Relaxed structures: NaN3

Hydrostatic pressure was applied to NaN3. The atoms and the lattice relaxed at each pressure.

NaN3 (R-3m), at 3 GPa, relaxed in PBEsol (VASP):
{"group": "R-3m", "cell": {"a": 3.461, "c": 15.231}, "sites": [["N", "3b", 0, 0, 0.5], ["N", "6c", 0, 0, 0.4225], ["Na", "3a", 0, 0, 0]]}

NaN3 (R-3m), at 6 GPa, relaxed in PBEsol (VASP):
{"group": "R-3m", "cell": {"a": 3.341, "c": 15.236}, "sites": [["N", "3b", 0, 0, 0.5], ["N", "6c", 0, 0, 0.4227], ["Na", "3a", 0, 0, 0]]}

NaN3 (R-3m), at 9 GPa, relaxed in PBEsol (VASP):
{"group": "R-3m", "cell": {"a": 3.251, "c": 15.243}, "sites": [["N", "3a", 0, 0, 0], ["N", "6c", 0, 0, 0.0771], ["Na", "3b", 0, 0, 0.5]]}
